La3Cu4AlIn3 (R3m)

This crystal was built from La3Cu4Ga4 (I-43m) by replacing Ga by Sn, then replacing Sn by Al, then replacing 75% of the Al by In in an ordered pattern.

PBEsol: plane-wave DFT (VASP), gave the structure
PET-OMat-S: machine-learned potential, relaxed for itself

Computing times, on virtual CPUs of a shared Intel Xeon server
Method | k-points | One run
PBEsol (VASP) | 6×6×6 | 3.3 min on 8 CPUs
PET-OMat-S | n/a | under 1 s on 1 CPU
One run is the wall time to compute the 11-atom cell from scratch, at fixed geometry with those k-points, plus any analysis of its bands, orbitals and charges, which differs between methods.

The density of states is a broadened average over interpolated bands, and can be 20% or more from the value at the Fermi level itself.

Trigonal, R3m (No. 160, hexagonal axes), with a = 11.165 Å, c = 6.652 Å
Cu 9b (0.5167, 0.2584, 0.243), 3a (0, 0, 0.241)
In 9b (0.2676, 0.1338, 0.143)
Al 3a (0, 0, 0.596)
La 9b (0.5020, 0.0040, 0.001)

At 0 K, PET-OMat-S finds no imaginary vibration at the zone centre.

Formation energy (eV/atom): PBEsol gives −0.308, PET-OMat-S gives −0.295
Volume per atom (Å³): PBEsol gives 21.76, PET-OMat-S gives 22.74
Bulk modulus (GPa): PET-OMat-S gives 67
Density of states within 0.4 eV of E_F (states/eV per atom): PBEsol gives 0.51

It has no band gap in PBEsol. PBEsol in the program GPAW has no result, as it didn't converge within the allowed steps.